Relaxed structures: Ga3AlAs2P2

Films of Ga3AlAs2P2 with (010) faces were cut to different thicknesses. Each has the bulk's composition, and bare surfaces. Indices refer to the conventional cell of the ordered crystal (Cm). The in-plane lattice was held at the bulk's, and all atoms relaxed.

Ga3AlAs2P2 (Cm), relaxed in r2SCAN:
{"group": "Cm", "cell": {"a": 13.044, "b": 3.936, "c": 6.813, "beta": 100.07}, "sites": [["Al", "2a", 0.2477, 0, 0.7569], ["As", "2a", 0.0622, 0.5, 0.1854], ["As", "2a", 0.3133, 0, 0.4405], ["Ga", "2a", 0.0036, 0.5, 0.5077], ["Ga", "2a", 0.2528, 0.5, 0.243], ["Ga", "2a", 0.4962, 0.5, 0.9924], ["P", "2a", 0.0629, 0, 0.6902], ["P", "2a", 0.3114, 0.5, 0.9339]]}

Ga3AlAs2P2 (Cm), relaxed in r2SCAN+D3(BJ)-ATM:
{"group": "Cm", "cell": {"a": 12.997, "b": 3.922, "c": 6.789, "beta": 100.07}, "sites": [["Al", "2a", 0.2477, 0, 0.7569], ["As", "2a", 0.0622, 0.5, 0.1854], ["As", "2a", 0.3133, 0, 0.4406], ["Ga", "2a", 0.0036, 0.5, 0.5077], ["Ga", "2a", 0.2528, 0.5, 0.243], ["Ga", "2a", 0.4962, 0.5, 0.9924], ["P", "2a", 0.0629, 0, 0.6901], ["P", "2a", 0.3114, 0.5, 0.9339]]}

The (010) surface of Ga3AlAs2P2 (Cm), 3.9 Å film, relaxed in r2SCAN:
16
Lattice="6.8133 0.0005 0 -2.2813 12.8425 0 0 0 14.9648" pbc="T T F"
As 1.294 0.956 6.189
As 1.303 10.534 6.187
P 5.844 4.158 6.392
P 3.589 7.317 6.408
Ga 0.978 12.741 7.131
Ga 0.936 3.122 7.224
Al 3.238 9.475 7.205
Ga 5.485 6.279 7.265
Ga -0.204 9.544 7.74
Ga 4.345 12.7 7.7
Al 4.379 3.054 7.76
Ga 2.118 6.32 7.834
P 4.73 0.896 8.557
P 4.703 10.58 8.573
As 2.444 4.113 8.778
As 0.153 7.377 8.776

The (010) surface of Ga3AlAs2P2 (Cm), 3.9 Å film, relaxed in PBEsol:
16
Lattice="6.801 0 0 -2.2782 12.8205 0 0 0 14.9648" pbc="T T F"
As 1.297 0.956 6.183
As 1.302 10.523 6.17
P 5.836 4.151 6.369
P 3.588 7.307 6.382
Ga 0.928 3.116 7.24
Al 3.224 9.454 7.223
Ga 0.975 12.718 7.152
Ga 5.472 6.263 7.27
Al 4.363 3.043 7.742
Ga -0.211 9.526 7.725
Ga 4.333 12.674 7.695
Ga 2.114 6.308 7.813
P 4.727 0.896 8.583
P 4.697 10.561 8.596
As 2.441 4.112 8.795
As 0.157 7.366 8.782

The (010) surface of Ga3AlAs2P2 (Cm), 3.9 Å film, relaxed in r2SCAN+D3(BJ)-ATM:
16
Lattice="6.7889 0.0004 0 -2.2735 12.7968 0 0 0 14.9648" pbc="T T F"
As 1.288 0.952 6.182
As 1.297 10.496 6.179
P 5.822 4.143 6.382
P 3.575 7.29 6.398
Ga 0.975 12.696 7.13
Ga 0.934 3.112 7.223
Al 3.227 9.442 7.204
Ga 5.467 6.258 7.263
Ga -0.202 9.51 7.742
Ga 4.33 12.656 7.702
Al 4.364 3.044 7.761
Ga 2.112 6.298 7.834
P 4.711 0.892 8.566
P 4.685 10.541 8.582
As 2.434 4.098 8.785
As 0.152 7.35 8.783

The (010) surface of Ga3AlAs2P2 (Cm), 5.9 Å film, relaxed in r2SCAN:
24
Lattice="6.8133 0.0005 0 -2.2813 12.8425 0 0 0 16.9296" pbc="T T F"
As 1.085 0.778 6.24
As 1.152 10.429 6.233
P 5.631 4.008 6.346
P 3.441 7.238 6.333
Ga 0.895 3.112 6.843
Ga 5.479 6.268 6.853
Al 3.304 9.498 6.867
Ga 0.984 12.757 6.852
Ga 0.128 0.096 8.465
P 4.686 0.903 8.465
Al 4.738 3.302 8.465
As 2.416 4.131 8.465
Ga 2.515 6.602 8.465
As 0.162 7.347 8.465
Ga 0.181 9.813 8.465
P 4.7 10.538 8.465
Ga 0.895 3.112 10.087
Ga 5.479 6.268 10.077
Al 3.304 9.498 10.063
Ga 0.984 12.757 10.077
P 5.631 4.008 10.583
P 3.441 7.238 10.596
As 1.085 0.778 10.69
As 1.152 10.429 10.697

The (010) surface of Ga3AlAs2P2 (Cm), 5.9 Å film, relaxed in PBEsol:
24
Lattice="6.801 0 0 -2.2782 12.8205 0 0 0 16.9296" pbc="T T F"
As 1.074 0.769 6.234
As 1.138 10.404 6.223
P 5.613 3.996 6.334
P 3.427 7.217 6.323
Ga 0.887 3.103 6.859
Ga 5.466 6.254 6.868
Al 3.292 9.477 6.888
Ga 0.977 12.732 6.867
Ga 0.139 0.104 8.465
P 4.686 0.905 8.465
Al 4.749 3.306 8.465
As 2.42 4.131 8.465
Ga 2.529 6.605 8.465
As 0.171 7.344 8.465
Ga 0.197 9.812 8.465
P 4.704 10.528 8.465
Al 3.292 9.477 10.042
Ga 0.887 3.103 10.071
Ga 5.466 6.254 10.061
Ga 0.977 12.732 10.062
P 5.613 3.996 10.596
P 3.427 7.217 10.607
As 1.074 0.769 10.695
As 1.138 10.404 10.706

The (010) surface of Ga3AlAs2P2 (Cm), 5.9 Å film, relaxed in r2SCAN+D3(BJ)-ATM:
24
Lattice="6.7889 0.0004 0 -2.2735 12.7968 0 0 0 16.9296" pbc="T T F"
As 1.078 0.772 6.239
As 1.145 10.39 6.231
P 5.607 3.991 6.345
P 3.425 7.21 6.332
Ga 0.894 3.101 6.842
Ga 5.461 6.246 6.852
Al 3.294 9.466 6.867
Ga 0.981 12.712 6.852
Ga 0.13 0.098 8.465
P 4.669 0.9 8.465
Al 4.724 3.293 8.465
As 2.407 4.116 8.465
Ga 2.509 6.581 8.465
As 0.162 7.321 8.465
Ga 0.184 9.78 8.465
P 4.684 10.502 8.465
Ga 0.894 3.101 10.087
Ga 5.461 6.246 10.077
Al 3.294 9.466 10.063
Ga 0.981 12.712 10.078
P 5.607 3.991 10.585
P 3.425 7.21 10.598
As 1.078 0.772 10.691
As 1.145 10.39 10.698

The (010) surface of Ga3AlAs2P2 (Cm), 7.9 Å film, relaxed in r2SCAN:
32
Lattice="6.8133 0.0005 0 -2.2813 12.8425 0 0 0 18.8944" pbc="T T F"
As 1.098 0.78 6.218
As 1.134 10.436 6.208
P 5.648 4.005 6.33
P 3.42 7.225 6.336
Ga 0.876 3.084 6.932
Ga 5.431 6.235 6.939
Al 3.222 9.455 6.971
Ga 0.946 12.729 6.953
Ga 0.066 0.041 8.339
Ga 0.063 9.751 8.323
Al 4.703 3.263 8.362
Ga 2.426 6.54 8.367
P 4.659 0.882 8.506
As 2.389 4.092 8.511
As 0.094 7.303 8.506
P 4.626 10.502 8.514
As 1.235 0.882 10.389
P 5.767 4.081 10.381
P 3.518 7.303 10.388
As 1.249 10.514 10.383
Ga 3.566 0.118 10.527
Al 3.562 9.685 10.533
Ga 1.204 3.329 10.572
Ga -1.075 6.462 10.555
Al 4.363 3.034 11.923
Ga 2.087 6.308 11.941
Ga -0.264 9.506 11.963
Ga 4.291 12.656 11.955
P 4.561 0.804 12.559
P 4.507 10.426 12.565
As 2.274 4.015 12.686
As -0.042 7.201 12.676

The (010) surface of Ga3AlAs2P2 (Cm), 7.9 Å film, relaxed in PBEsol:
32
Lattice="6.801 0 0 -2.2782 12.8205 0 0 0 18.8944" pbc="T T F"
As 1.092 0.772 6.214
As 1.124 10.416 6.198
P 5.633 3.993 6.313
P 3.406 7.207 6.326
Ga 0.866 3.073 6.953
Ga 5.413 6.218 6.959
Al 3.203 9.43 7.009
Ga 0.939 12.703 6.977
Ga 0.071 0.046 8.342
Ga 0.067 9.741 8.318
Al 4.707 3.262 8.358
Ga 2.429 6.534 8.367
P 4.657 0.883 8.517
As 2.39 4.088 8.522
As 0.098 7.296 8.512
P 4.626 10.491 8.528
As 1.237 0.885 10.383
P 5.765 4.081 10.367
P 3.518 7.294 10.377
As 1.251 10.498 10.373
Ga 3.568 0.123 10.528
Al 3.568 9.672 10.536
Ga 1.206 3.331 10.576
Ga -1.068 6.456 10.553
Al 4.342 3.02 11.885
Ga 2.078 6.293 11.917
Ga -0.273 9.483 11.941
Ga 4.274 12.628 11.936
P 4.545 0.797 12.568
P 4.494 10.403 12.582
As 2.263 4.005 12.697
As -0.048 7.182 12.68

The (010) surface of Ga3AlAs2P2 (Cm), 7.9 Å film, relaxed in r2SCAN+D3(BJ)-ATM:
32
Lattice="6.7889 0.0004 0 -2.2735 12.7968 0 0 0 18.8944" pbc="T T F"
As 1.092 0.775 6.219
As 1.127 10.397 6.208
P 5.625 3.988 6.329
P 3.405 7.198 6.334
Ga 0.874 3.073 6.936
Ga 5.412 6.213 6.943
Al 3.211 9.422 6.975
Ga 0.943 12.684 6.957
Ga 0.067 0.042 8.341
Ga 0.065 9.718 8.323
Al 4.688 3.252 8.362
Ga 2.418 6.518 8.368
P 4.643 0.879 8.511
As 2.381 4.078 8.515
As 0.094 7.277 8.51
P 4.61 10.465 8.518
As 1.231 0.879 10.385
P 5.747 4.067 10.376
P 3.506 7.277 10.383
As 1.245 10.476 10.379
Ga 3.555 0.119 10.527
Al 3.551 9.651 10.532
Ga 1.201 3.319 10.571
Ga -1.07 6.44 10.554
Al 4.348 3.024 11.919
Ga 2.079 6.286 11.937
Ga -0.263 9.472 11.959
Ga 4.276 12.611 11.952
P 4.542 0.799 12.56
P 4.488 10.387 12.566
As 2.263 3.999 12.687
As -0.045 7.173 12.675

The (010) surface of Ga3AlAs2P2 (Cm), 9.8 Å film, relaxed in r2SCAN:
40
Lattice="6.8133 0.0005 0 -2.2813 12.8425 0 0 0 20.8592" pbc="T T F"
As 1.067 0.758 6.23
As 1.113 10.416 6.222
P 5.601 3.976 6.354
P 3.389 7.203 6.355
Ga 0.843 3.068 6.904
Ga 5.406 6.214 6.917
Al 3.211 9.441 6.95
Ga 0.922 12.714 6.937
Ga 0.055 0.034 8.375
Al 4.674 3.25 8.41
Ga 2.419 6.538 8.417
Ga 0.069 9.746 8.365
P 4.646 0.872 8.479
As 2.369 4.091 8.457
As 0.092 7.298 8.452
P 4.632 10.499 8.469
Ga 3.528 0.092 10.43
As 1.177 0.837 10.43
Ga 1.143 3.295 10.43
P 5.704 4.047 10.43
Ga -1.101 6.436 10.43
P 3.493 7.288 10.43
Al 3.559 9.675 10.43
As 1.221 10.48 10.43
P 4.646 0.872 12.38
Al 4.674 3.25 12.45
As 2.369 4.091 12.402
Ga 2.419 6.538 12.442
As 0.092 7.298 12.408
P 4.632 10.499 12.391
Ga 0.055 0.034 12.484
Ga 0.069 9.746 12.495
Ga 5.406 6.214 13.942
Al 3.211 9.441 13.909
Ga 0.922 12.714 13.923
Ga 0.843 3.068 13.955
P 5.601 3.976 14.506
P 3.389 7.203 14.504
As 1.067 0.758 14.63
As 1.113 10.416 14.637

The (010) surface of Ga3AlAs2P2 (Cm), 9.8 Å film, relaxed in PBEsol:
40
Lattice="6.801 0 0 -2.2782 12.8205 0 0 0 20.8592" pbc="T T F"
As 1.06 0.75 6.228
As 1.1 10.393 6.216
P 5.581 3.962 6.345
P 3.372 7.181 6.351
Ga 0.831 3.057 6.926
Ga 5.386 6.196 6.939
Al 3.192 9.414 6.984
Ga 0.915 12.687 6.96
Ga 0.062 0.039 8.378
Al 4.675 3.248 8.414
Ga 2.421 6.534 8.423
Ga 0.074 9.737 8.366
P 4.646 0.872 8.486
As 2.37 4.089 8.461
As 0.094 7.291 8.455
P 4.631 10.488 8.474
Ga 3.527 0.094 10.43
As 1.179 0.838 10.43
Ga 1.143 3.292 10.43
P 5.698 4.045 10.43
Ga -1.097 6.428 10.43
P 3.489 7.277 10.43
Al 3.561 9.66 10.43
As 1.222 10.462 10.43
P 4.646 0.872 12.373
Al 4.675 3.248 12.446
As 2.37 4.089 12.398
Ga 2.421 6.534 12.437
As 0.094 7.291 12.404
P 4.631 10.488 12.385
Ga 0.062 0.039 12.481
Ga 0.074 9.737 12.493
Ga 0.831 3.057 13.933
Ga 5.386 6.196 13.92
Al 3.192 9.414 13.875
Ga 0.915 12.687 13.899
P 5.581 3.962 14.514
P 3.372 7.181 14.509
As 1.06 0.75 14.632
As 1.1 10.393 14.643

The (010) surface of Ga3AlAs2P2 (Cm), 9.8 Å film, relaxed in r2SCAN+D3(BJ)-ATM:
40
Lattice="6.7889 0.0004 0 -2.2735 12.7968 0 0 0 20.8592" pbc="T T F"
As 1.06 0.753 6.234
As 1.105 10.377 6.226
P 5.578 3.959 6.357
P 3.373 7.175 6.358
Ga 0.841 3.057 6.91
Ga 5.387 6.192 6.923
Ga 0.919 12.669 6.943
Al 3.2 9.408 6.955
Ga 0.056 0.036 8.38
Al 4.658 3.239 8.414
Ga 2.412 6.516 8.422
Ga 0.071 9.713 8.37
P 4.63 0.868 8.485
As 2.361 4.077 8.463
As 0.091 7.272 8.458
P 4.616 10.462 8.474
Ga 3.516 0.092 10.43
As 1.174 0.835 10.43
Ga 1.139 3.284 10.43
P 5.684 4.033 10.43
Ga -1.096 6.414 10.43
P 3.481 7.262 10.43
Al 3.548 9.641 10.43
As 1.218 10.443 10.43
P 4.63 0.868 12.374
Al 4.658 3.239 12.445
As 2.361 4.077 12.396
Ga 2.412 6.516 12.437
As 0.091 7.272 12.401
P 4.616 10.462 12.385
Ga 0.056 0.036 12.479
Ga 0.071 9.713 12.489
Ga 0.841 3.057 13.949
Ga 5.387 6.192 13.936
Al 3.2 9.408 13.904
Ga 0.919 12.669 13.916
P 5.578 3.959 14.502
P 3.373 7.175 14.501
As 1.06 0.753 14.625
As 1.105 10.377 14.633
